Relaxed structures: BeAg2SiSe4

In BeAg2SiSe4, a fraction x of the Ag atoms was replaced by Na. Every composition used one cell of 8 atoms with 2 of these sites, and the atoms and the lattice relaxed.

BeAg2SiSe4 (I-4), relaxed in PBEsol (VASP):
{"group": "I-4", "cell": {"a": 5.802, "c": 10.347}, "sites": [["Ag", "2a", 0, 0, 0], ["Ag", "2d", 0, 0.5, 0.75], ["Be", "2b", 0, 0, 0.5], ["Se", "8g", 0.2009, 0.2463, 0.3788], ["Si", "2c", 0, 0.5, 0.25]]}

BeNaAgSiSe4 (I-4), relaxed in PBEsol (VASP):
{"group": "I-4", "cell": {"a": 6.084, "c": 9.724}, "sites": [["Ag", "2d", 0, 0.5, 0.75], ["Be", "2b", 0, 0, 0.5], ["Na", "2a", 0, 0, 0], ["Se", "8g", 0.1875, 0.2394, 0.3751], ["Si", "2c", 0, 0.5, 0.25]]}

BeNaAgSiSe4 (I-4), relaxed in HSE06 (VASP):
{"group": "I-4", "cell": {"a": 6.125, "c": 9.833}, "sites": [["Ag", "2d", 0, 0.5, 0.75], ["Be", "2b", 0, 0, 0.5], ["Na", "2a", 0, 0, 0], ["Se", "8g", 0.182, 0.2438, 0.3756], ["Si", "2c", 0, 0.5, 0.25]]}

BeNa2SiSe4 (I-4), relaxed in PBEsol (VASP):
{"group": "I-4", "cell": {"a": 6.527, "c": 8.66}, "sites": [["Be", "2b", 0, 0, 0.5], ["Na", "2a", 0, 0, 0], ["Na", "2d", 0, 0.5, 0.75], ["Se", "8g", 0.1716, 0.2521, 0.385], ["Si", "2c", 0, 0.5, 0.25]]}

BeNa2SiSe4 (I-4), relaxed in HSE06 (VASP):
{"group": "I-4", "cell": {"a": 6.472, "c": 8.996}, "sites": [["Be", "2b", 0, 0, 0.5], ["Na", "2a", 0, 0, 0], ["Na", "2d", 0, 0.5, 0.75], ["Se", "8g", 0.1699, 0.2528, 0.3825], ["Si", "2c", 0, 0.5, 0.25]]}
